Computed properties of NbCd2 (P6/mmm)

This crystal was derived from NbAu2 (P6/mmm) by replacing Au by Cd.

How was it computed?
We optimised the atoms and lattice with plane-wave r2SCAN in our DFT code, keeping the symmetry. For comparison we relaxed it with the hybrid HSE06 (our DFT code).

Computing times, on virtual CPUs of a shared AMD EPYC server
Method | k-points | One run
r2SCAN (our DFT code) | 9×9×14 | 22 s on 1 CPU
r2SCAN+rVV10 (VASP) | 9×9×14 | not given
MS-PBEl (VASP) | 9×9×14 | not given
HSE06 (our DFT code) | 7×7×11 | 38 s on 2 CPUs
HISS+SOC (our DFT code) | 7×7×11 | 1.8 min on 8 CPUs
One run is the wall time to compute the 3-atom cell from scratch, at fixed geometry with those k-points, plus any analysis of its bands, orbitals and charges, which differs between methods.

The plasma energy is the unscreened one, from the bands' slopes on the Fermi surface, which was sampled on a fine grid of its own, and not on the k-mesh. It is not the plasmon's energy, which is shifted by transitions between bands. Among metals that have been measured, Drude fits to optical data mostly come within 10% of such values for simple and noble metals. They are up to about 40% lower for transition metals and their compounds, and lower still for strongly correlated ones. The mean over directions is a root mean square, and can be far from the value in any one direction: here the values in the basal plane and along c differ by a factor of up to 2.0. The product ρλ of resistivity and mean free path follows from the Fermi surface alone, which was sampled on a fine grid of its own, and not on the k-mesh. It assumes one mean free path λ for all electrons, and gives neither ρ nor λ by itself. The smaller it is, the less resistivity a thin film's or wire's surfaces add. As a guide to real films it is rough: among metals that have been measured, fits to resistivity against thickness match it for some, and are larger for most, at times tenfold. The mean over directions is a harmonic one, and can be far from the value in any one direction: here the values in the basal plane and along c differ by a factor of up to 3.5. HSE06 tends to make a metal's bands too wide and its moments too large, so a GGA is often nearer to measurement.

Where are the atoms?
The crystal is hexagonal, P6/mmm (No. 191), with a = 4.709 Å, c = 3.042 Å. Its sites are Nb 1a (0, 0, 0); Cd 2d (1/3, 2/3, 1/2).

What does the calculation predict?
Property | Method and value
Formation energy (eV/atom) | r2SCAN gives 0.311, HSE06 gives 0.339
Volume per atom (Å³) | r2SCAN gives 19.47, HSE06 gives 19.48
Drude plasma energy (mean over directions), in eV | r2SCAN gives 2.88
Resistivity times mean free path, ρλ (mean over directions), in 10⁻¹⁶ Ω m² | r2SCAN gives 21.7

It has no band gap in r2SCAN, and the states at the Fermi level are mainly Nb d. It has none in HSE06 or HISS+SOC either. PBEsol in our DFT code disagrees on the resistivity times mean free path, ρλ (mean over directions), giving 11.2 × 10⁻¹⁶ Ω m².

What is known of its stability?
At 0 K, PBEsol in our DFT code finds an imaginary vibration in a supercell of 648 atoms, which may only come from too few k-points, though PBEsol in the program VASP finds no imaginary vibration at the zone centre. In r2SCAN it is unstable against its elements.